Relaxed structures: Ca3Mg4Y2

The outermost plane of Ca on both faces of a (0001) film of Ca3Mg4Y2 was replaced by Na, Sr or Ba. The film has 9 atoms in its cell. They relaxed, at the in-plane lattice that an earlier step gave it.

A (0001) film of Ca3Mg4Y2, about 10 Å thick (on the ordered crystal's own axes), relaxed in PBEsol (our DFT code):
9
Lattice="5.4766 0 0 -2.7383 4.7429 0 0 0 21.6619" pbc="T T F"
Ca 2.738 1.581 6.438
Mg 0 0 7.619
Y 0 3.162 8.655
Mg 2.738 1.581 9.699
Ca 0 0 10.831
Mg 0 3.162 11.963
Y 2.738 1.581 13.007
Mg 0 0 14.042
Ca 0 3.162 15.224

A (0001) film of Ca3Mg4Y2, about 10 Å thick (on the ordered crystal's own axes), relaxed in r2SCAN (our DFT code):
9
Lattice="5.4766 0 0 -2.7383 4.7429 0 0 0 21.6619" pbc="T T F"
Ca 2.738 1.581 6.339
Mg 0 0 7.572
Y 0 3.162 8.626
Mg 2.738 1.581 9.656
Ca 0 0 10.831
Mg 0 3.162 12.006
Y 2.738 1.581 13.036
Mg 0 0 14.09
Ca 0 3.162 15.323

A (0001) film of Ca3Mg4Y2, about 10 Å thick (on the ordered crystal's own axes), relaxed in SCAN+rVV10 (VASP):
9
Lattice="5.4766 0 0 -2.7383 4.7429 0 0 0 21.6619" pbc="T T F"
Ca 2.738 1.581 6.366
Mg 0 0 7.591
Y 0 3.162 8.631
Mg 2.738 1.581 9.672
Ca 0 0 10.831
Mg 0 3.162 11.99
Y 2.738 1.581 13.031
Mg 0 0 14.071
Ca 0 3.162 15.296

A (0001) film of Ca3Mg4Y2, about 10 Å thick (on the ordered crystal's own axes), with Na for the outermost Ca, relaxed in PBEsol (our DFT code):
9
Lattice="5.4766 0 0 -2.7383 4.7429 0 0 0 21.7869" pbc="T T F"
Na 2.738 1.581 6.363
Mg 0 0 7.73
Y 0 3.162 8.839
Mg 2.738 1.581 9.614
Ca 0 0 10.893
Mg 0 3.162 12.173
Y 2.738 1.581 12.948
Mg 0 0 14.057
Na 0 3.162 15.424

A (0001) film of Ca3Mg4Y2, about 10 Å thick (on the ordered crystal's own axes), with Na for the outermost Ca, relaxed in r2SCAN (our DFT code):
9
Lattice="5.4766 0 0 -2.7383 4.7429 0 0 0 21.7869" pbc="T T F"
Na 2.738 1.581 6.28
Mg 0 0 7.698
Y 0 3.162 8.828
Mg 2.738 1.581 9.544
Ca 0 0 10.893
Mg 0 3.162 12.243
Y 2.738 1.581 12.959
Mg 0 0 14.089
Na 0 3.162 15.507

A (0001) film of Ca3Mg4Y2, about 10 Å thick (on the ordered crystal's own axes), with Na for the outermost Ca, relaxed in r2SCAN-L (VASP):
9
Lattice="5.4766 0 0 -2.7383 4.7429 0 0 0 21.7869" pbc="T T F"
Na 2.738 1.581 6.357
Mg 0 0 7.725
Y 0 3.162 8.841
Mg 2.738 1.581 9.56
Ca 0 0 10.893
Mg 0 3.162 12.227
Y 2.738 1.581 12.946
Mg 0 0 14.062
Na 0 3.162 15.43

A (0001) film of Ca3Mg4Y2, about 10 Å thick (on the ordered crystal's own axes), with Na for the outermost Ca, relaxed in SCAN+rVV10 (VASP):
9
Lattice="5.4766 0 0 -2.7383 4.7429 0 0 0 21.7869" pbc="T T F"
Na 2.738 1.581 6.281
Mg 0 0 7.716
Y 0 3.162 8.844
Mg 2.738 1.581 9.546
Ca 0 0 10.893
Mg 0 3.162 12.241
Y 2.738 1.581 12.943
Mg 0 0 14.071
Na 0 3.162 15.505

A (0001) film of Ca3Mg4Y2, about 10 Å thick (on the ordered crystal's own axes), with Sr for the outermost Ca, relaxed in PBEsol (our DFT code):
9
Lattice="5.4766 0 0 -2.7383 4.7429 0 0 0 21.7869" pbc="T T F"
Sr 2.738 1.581 6.249
Mg 0 0 7.728
Y 0 3.162 8.744
Mg 2.738 1.581 9.715
Ca 0 0 10.893
Mg 0 3.162 12.072
Y 2.738 1.581 13.043
Mg 0 0 14.059
Sr 0 3.162 15.538

A (0001) film of Ca3Mg4Y2, about 10 Å thick (on the ordered crystal's own axes), with Sr for the outermost Ca, relaxed in r2SCAN (our DFT code):
9
Lattice="5.4766 0 0 -2.7383 4.7429 0 0 0 21.7869" pbc="T T F"
Sr 2.738 1.581 6.137
Mg 0 0 7.68
Y 0 3.162 8.717
Mg 2.738 1.581 9.667
Ca 0 0 10.893
Mg 0 3.162 12.119
Y 2.738 1.581 13.069
Mg 0 0 14.107
Sr 0 3.162 15.65

A (0001) film of Ca3Mg4Y2, about 10 Å thick (on the ordered crystal's own axes), with Sr for the outermost Ca, relaxed in SCAN+rVV10 (VASP):
9
Lattice="5.4766 0 0 -2.7383 4.7429 0 0 0 21.7869" pbc="T T F"
Sr 2.738 1.581 6.161
Mg 0 0 7.7
Y 0 3.162 8.739
Mg 2.738 1.581 9.673
Ca 0 0 10.893
Mg 0 3.162 12.114
Y 2.738 1.581 13.048
Mg 0 0 14.087
Sr 0 3.162 15.626

A (0001) film of Ca3Mg4Y2, about 10 Å thick (on the ordered crystal's own axes), with Ba for the outermost Ca, relaxed in PBEsol (our DFT code):
9
Lattice="5.4766 0 0 -2.7383 4.7429 0 0 0 21.7869" pbc="T T F"
Ba 2.738 1.581 6.063
Mg 0 0 7.757
Y 0 3.162 8.769
Mg 2.738 1.581 9.674
Ca 0 0 10.893
Mg 0 3.162 12.113
Y 2.738 1.581 13.018
Mg 0 0 14.03
Ba 0 3.162 15.723

A (0001) film of Ca3Mg4Y2, about 10 Å thick (on the ordered crystal's own axes), with Ba for the outermost Ca, relaxed in r2SCAN (our DFT code):
9
Lattice="5.4766 0 0 -2.7383 4.7429 0 0 0 21.7869" pbc="T T F"
Ba 2.738 1.581 5.932
Mg 0 0 7.711
Y 0 3.162 8.746
Mg 2.738 1.581 9.635
Ca 0 0 10.893
Mg 0 3.162 12.152
Y 2.738 1.581 13.041
Mg 0 0 14.076
Ba 0 3.162 15.855

A (0001) film of Ca3Mg4Y2, about 10 Å thick (on the ordered crystal's own axes), with Ba for the outermost Ca, relaxed in SCAN+rVV10 (VASP):
9
Lattice="5.4766 0 0 -2.7383 4.7429 0 0 0 21.7869" pbc="T T F"
Ba 2.738 1.581 5.941
Mg 0 0 7.723
Y 0 3.162 8.752
Mg 2.738 1.581 9.637
Ca 0 0 10.893
Mg 0 3.162 12.15
Y 2.738 1.581 13.035
Mg 0 0 14.064
Ba 0 3.162 15.846
